Relaxed structures: Sc6InGa2S3

In Sc6InGa2S3, every Ga atom was replaced by Cr, Lu, Tl or Bi. Each began in the structure of Sc6InGa2S3, and the atoms and the lattice relaxed within its symmetry.

Sc6InGa2S3 (C2/m), relaxed in vdW-DF3-opt2 (Quantum ESPRESSO):
{"group": "C2/m", "cell": {"a": 6.129, "b": 10.626, "c": 7.442, "beta": 106.02}, "sites": [["Ga", "4g", 0, 0.3314, 0], ["In", "2a", 0, 0, 0], ["S", "2d", 0, 0.5, 0.5], ["S", "4h", 0, 0.1636, 0.5], ["Sc", "4i", 0.2477, 0, 0.7162], ["Sc", "8j", 0.2337, 0.3294, 0.7128]]}

Sc6InGa2S3 (C2/m), relaxed in r2SCAN+rVV10 (our DFT code):
{"group": "C2/m", "cell": {"a": 6.164, "b": 10.683, "c": 7.42, "beta": 106.14}, "sites": [["Ga", "4g", 0, 0.3313, 0], ["In", "2a", 0, 0, 0], ["S", "2d", 0, 0.5, 0.5], ["S", "4h", 0, 0.1638, 0.5], ["Sc", "4i", 0.2489, 0, 0.719], ["Sc", "8j", 0.2343, 0.3292, 0.7157]]}

Sc6InGa2S3 (C2/m), relaxed in HSE06 (our DFT code):
{"group": "C2/m", "cell": {"a": 6.135, "b": 10.642, "c": 7.516, "beta": 105.89}, "sites": [["Ga", "4g", 0, 0.3318, 0], ["In", "2a", 0, 0, 0], ["S", "2d", 0, 0.5, 0.5], ["S", "4h", 0, 0.1642, 0.5], ["Sc", "4i", 0.2466, 0, 0.7151], ["Sc", "8j", 0.2342, 0.3297, 0.7124]]}

Sc6Cr2InS3 (C2/m), spin-polarized, not the ground state, relaxed in PBEsol (our DFT code):
{"group": "C2/m", "cell": {"a": 5.94, "b": 10.311, "c": 7.815, "beta": 104.82}, "sites": [["Cr", "4g", 0, 0.3324, 0], ["In", "2a", 0, 0, 0], ["S", "2d", 0, 0.5, 0.5], ["S", "4h", 0, 0.1649, 0.5], ["Sc", "4i", 0.2389, 0, 0.7062], ["Sc", "8j", 0.2342, 0.3316, 0.7062]]}

Sc6Cr2InS3 (C2/m), spin-polarized, not the ground state, relaxed in r2SCAN+rVV10 (our DFT code):
{"group": "C2/m", "cell": {"a": 6.005, "b": 10.423, "c": 7.945, "beta": 104.74}, "sites": [["Cr", "4g", 0, 0.3334, 0], ["In", "2a", 0, 0, 0], ["S", "2d", 0, 0.5, 0.5], ["S", "4h", 0, 0.1653, 0.5], ["Sc", "4i", 0.2382, 0, 0.7052], ["Sc", "8j", 0.2345, 0.3317, 0.7059]]}

Sc6Cr2InS3 (C2/m), spin-polarized, not the ground state, relaxed in HSE06 (our DFT code):
{"group": "C2/m", "cell": {"a": 6.015, "b": 10.441, "c": 8.044, "beta": 104.65}, "sites": [["Cr", "4g", 0, 0.3338, 0], ["In", "2a", 0, 0, 0], ["S", "2d", 0, 0.5, 0.5], ["S", "4h", 0, 0.1654, 0.5], ["Sc", "4i", 0.2369, 0, 0.7012], ["Sc", "8j", 0.2335, 0.3317, 0.702]]}

Sc6Lu2InS3 (C2/m), relaxed in PBEsol (our DFT code):
{"group": "C2/m", "cell": {"a": 5.956, "b": 10.326, "c": 8.514, "beta": 103.63}, "sites": [["In", "2a", 0, 0, 0], ["Lu", "4g", 0, 0.334, 0], ["S", "2d", 0, 0.5, 0.5], ["S", "4h", 0, 0.1699, 0.5], ["Sc", "4i", 0.2193, 0, 0.6817], ["Sc", "8j", 0.2334, 0.3377, 0.6864]]}

Sc6Lu2InS3 (C2/m), relaxed in r2SCAN+rVV10 (our DFT code):
{"group": "C2/m", "cell": {"a": 6.004, "b": 10.412, "c": 8.631, "beta": 103.64}, "sites": [["In", "2a", 0, 0, 0], ["Lu", "4g", 0, 0.3342, 0], ["S", "2d", 0, 0.5, 0.5], ["S", "4h", 0, 0.1698, 0.5], ["Sc", "4i", 0.22, 0, 0.6822], ["Sc", "8j", 0.234, 0.3376, 0.6869]]}

Sc6Lu2InS3 (C2/m), relaxed in HSE06 (our DFT code):
{"group": "C2/m", "cell": {"a": 6.034, "b": 10.452, "c": 8.701, "beta": 103.64}, "sites": [["In", "2a", 0, 0, 0], ["Lu", "4g", 0, 0.3336, 0], ["S", "2d", 0, 0.5, 0.5], ["S", "4h", 0, 0.1699, 0.5], ["Sc", "4i", 0.2197, 0, 0.6789], ["Sc", "8j", 0.2327, 0.3372, 0.6839]]}

Sc6Tl2InS3 (C2/m), relaxed in PBEsol (our DFT code):
{"group": "C2/m", "cell": {"a": 6.139, "b": 10.637, "c": 7.742, "beta": 105.32}, "sites": [["In", "2a", 0, 0, 0], ["S", "2d", 0, 0.5, 0.5], ["S", "4h", 0, 0.1669, 0.5], ["Sc", "4i", 0.2309, 0, 0.6949], ["Sc", "8j", 0.2317, 0.3336, 0.6948], ["Tl", "4g", 0, 0.3334, 0]]}

Sc6Tl2InS3 (C2/m), relaxed in r2SCAN+rVV10 (our DFT code):
{"group": "C2/m", "cell": {"a": 6.194, "b": 10.734, "c": 7.761, "beta": 105.42}, "sites": [["In", "2a", 0, 0, 0], ["S", "2d", 0, 0.5, 0.5], ["S", "4h", 0, 0.1669, 0.5], ["Sc", "4i", 0.2318, 0, 0.6976], ["Sc", "8j", 0.2327, 0.3336, 0.6976], ["Tl", "4g", 0, 0.3334, 0]]}

Sc6Tl2InS3 (C2/m), relaxed in HSE06 (our DFT code):
{"group": "C2/m", "cell": {"a": 6.195, "b": 10.738, "c": 7.799, "beta": 105.36}, "sites": [["In", "2a", 0, 0, 0], ["S", "2d", 0, 0.5, 0.5], ["S", "4h", 0, 0.1669, 0.5], ["Sc", "4i", 0.2311, 0, 0.6955], ["Sc", "8j", 0.232, 0.3336, 0.6954], ["Tl", "4g", 0, 0.3334, 0]]}

Sc6InBi2S3 (C2/m), relaxed in PBEsol (our DFT code):
{"group": "C2/m", "cell": {"a": 6.312, "b": 10.929, "c": 7.516, "beta": 106.24}, "sites": [["Bi", "4g", 0, 0.3327, 0], ["In", "2a", 0, 0, 0], ["S", "2d", 0, 0.5, 0.5], ["S", "4h", 0, 0.166, 0.5], ["Sc", "4i", 0.2319, 0, 0.6937], ["Sc", "8j", 0.2298, 0.333, 0.6915]]}

Sc6InBi2S3 (C2/m), relaxed in vdW-DF3-opt2 (Quantum ESPRESSO):
{"group": "C2/m", "cell": {"a": 6.384, "b": 11.058, "c": 7.487, "beta": 106.51}, "sites": [["Bi", "4g", 0, 0.3326, 0], ["In", "2a", 0, 0, 0], ["S", "2d", 0, 0.5, 0.5], ["S", "4h", 0, 0.1661, 0.5], ["Sc", "4i", 0.2329, 0, 0.6958], ["Sc", "8j", 0.2304, 0.3329, 0.6935]]}

Sc6InBi2S3 (C2/m), relaxed in r2SCAN+rVV10 (our DFT code):
{"group": "C2/m", "cell": {"a": 6.421, "b": 11.117, "c": 7.454, "beta": 106.68}, "sites": [["Bi", "4g", 0, 0.3327, 0], ["In", "2a", 0, 0, 0], ["S", "2d", 0, 0.5, 0.5], ["S", "4h", 0, 0.1662, 0.5], ["Sc", "4i", 0.2332, 0, 0.6972], ["Sc", "8j", 0.231, 0.333, 0.6949]]}

Sc6InBi2S3 (C2/m), relaxed in HSE06 (our DFT code):
{"group": "C2/m", "cell": {"a": 6.418, "b": 11.105, "c": 7.485, "beta": 106.62}, "sites": [["Bi", "4g", 0, 0.3324, 0], ["In", "2a", 0, 0, 0], ["S", "2d", 0, 0.5, 0.5], ["S", "4h", 0, 0.1654, 0.5], ["Sc", "4i", 0.2334, 0, 0.6945], ["Sc", "8j", 0.2294, 0.3324, 0.6915]]}

Sc6InBi2S3 (C2/m), held on the lattice of Sc6InGa2S3, relaxed in r2SCAN (our DFT code):
{"group": "C2/m", "cell": {"a": 6.188, "b": 10.727, "c": 7.437, "beta": 106.17}, "sites": [["Bi", "4g", 0, 0.3329, 0], ["In", "2a", 0, 0, 0], ["S", "2d", 0, 0.5, 0.5], ["S", "4h", 0, 0.1664, 0.5], ["Sc", "4i", 0.2334, 0, 0.6984], ["Sc", "8j", 0.2317, 0.333, 0.6972]]}

Sc6InBi2S3 (C2/m), held on the lattice of Sc6InGa2S3, relaxed in PBEsol (our DFT code):
{"group": "C2/m", "cell": {"a": 6.077, "b": 10.534, "c": 7.455, "beta": 105.84}, "sites": [["Bi", "4g", 0, 0.3331, 0], ["In", "2a", 0, 0, 0], ["S", "2d", 0, 0.5, 0.5], ["S", "4h", 0, 0.1665, 0.5], ["Sc", "4i", 0.2322, 0, 0.6959], ["Sc", "8j", 0.2312, 0.3332, 0.695]]}

Sc6InBi2S3 (C2/m), held on the lattice of Sc6InGa2S3, relaxed in r2SCAN+rVV10 (our DFT code):
{"group": "C2/m", "cell": {"a": 6.164, "b": 10.683, "c": 7.42, "beta": 106.13}, "sites": [["Bi", "4g", 0, 0.3329, 0], ["In", "2a", 0, 0, 0], ["S", "2d", 0, 0.5, 0.5], ["S", "4h", 0, 0.1664, 0.5], ["Sc", "4i", 0.2334, 0, 0.6986], ["Sc", "8j", 0.2319, 0.3331, 0.6975]]}

Sc6InBi2S3 (C2/m), held on the lattice of Sc6InGa2S3, relaxed in HSE06 (our DFT code):
{"group": "C2/m", "cell": {"a": 6.135, "b": 10.641, "c": 7.516, "beta": 105.89}, "sites": [["Bi", "4g", 0, 0.3331, 0], ["In", "2a", 0, 0, 0], ["S", "2d", 0, 0.5, 0.5], ["S", "4h", 0, 0.166, 0.5], ["Sc", "4i", 0.2333, 0, 0.6965], ["Sc", "8j", 0.2305, 0.3326, 0.6954]]}
